BaV2P4O14 (P-1)

The starting structure is Materials Project mp-557348.

VASP relaxed the atoms and the lattice in PBE+U, with PBE PAW potentials (O, P, V_pv, Ba_sv_GW), a 520 eV cutoff, Gaussian smearing of 0.05 eV, U = 3.25 eV on V d and 4×4×3 k-points along the computed cell's own vectors. r2SCAN was run once at that geometry, with no U, from the same starting spins. The spins are collinear and spin–orbit coupling is left out, so no moment has an orbital part. An atom's moment is the part within a sphere round it, so the atoms' moments needn't add up to the cell's. In a test, such moments on V to Ni lay typically 0.2 to 0.4 μB from measured ordered moments. In a test, a search of spin orders like the one below ended with antiparallel spins for three in four known antiferromagnets, and with parallel ones for seven in eight ferromagnets.

Computing times, on virtual CPUs of a shared server
Method | k-points | Work | Runs | Total CPU time
PBE+U (VASP) | 4×4×3 | 1 cell of 21 atoms, relaxed | 3 | 4.2 h
r2SCAN (VASP) | 4×4×3 | 1 cell of 21 atoms, fixed geometry | 1 | 95 min
A total includes any relaxation, mostly from another method's geometry, and further runs for band edges, spin states, other properties or references, whose cells and meshes can differ.

The PBE+U formation energy is against the pure elements, each relaxed by the same method but with no U on V. It includes the fitted corrections of Wang et al. (2021) that the Materials Project uses: −0.687 eV for each O and −1.700 eV for each V. In a test on known compounds, such values lay typically 0.05 eV per atom from measured enthalpies, and over 0.18 in one case of ten. It doesn't show whether the crystal is stable against other compounds.

The crystal is triclinic, P-1 (No. 2), with a = 6.254 Å, b = 6.383 Å, c = 8.055 Å, α = 96.4°, β = 101.3°, γ = 105.9°. These and the sites are of the conventional cell, and the computed one has 21 atoms.

Element | Site | Position | Spin moment in PBE+U (μB) | Spin moment in r2SCAN (μB)
O | 2i | 0.7795, 0.3527, 0.0317 | 0.00 | 0.00
O | 2i | 0.4253, 0.0188, 0.2193 | 0.00 | 0.00
O | 2i | 0.0615, 0.6679, 0.2621 | −0.01 | −0.01
O | 2i | 0.7368, 0.3916, 0.3376 | 0.00 | 0.00
O | 2i | 0.4710, 0.2333, 0.5186 | 0.00 | 0.00
O | 2i | 0.3117, 0.3577, 0.2402 | 0.00 | 0.00
O | 2i | 0.3317, 0.3151, 0.8427 | −0.01 | −0.01
P | 2i | 0.1862, 0.4737, 0.8100 | 0.00 | 0.01
P | 2i | 0.4777, 0.2442, 0.3334 | 0.00 | 0.01
V | 2i | 0.3788, 0.6913, 0.2305 | 1.89 | 1.86
Ba | 1a | 0, 0, 0 | 0.00 | 0.00

Property | Method and value
Net spin moment of the 21-atom cell | PBE+U gives 4.00 μB, r2SCAN gives 4.00 μB
Formation energy | PBE+U gives −2.868 eV/atom
Volume | PBE+U gives 14.22 Å³ per atom

In PBE+U the state given has parallel spins, and a gap at the computed k-points. Its spins started with sizes of 3 μB on V. The crystal was first relaxed from a start with parallel spins, and one other pattern of signs was then tried at that geometry. The first state is the one given. The other had antiparallel spins that cancel, and lay within 1 meV per atom of V of it, above or below. So small a difference leaves the true order open. The relaxation kept the symmetry of the atoms and their starting spins. Any distortions of under 0.02 Å were then averaged out.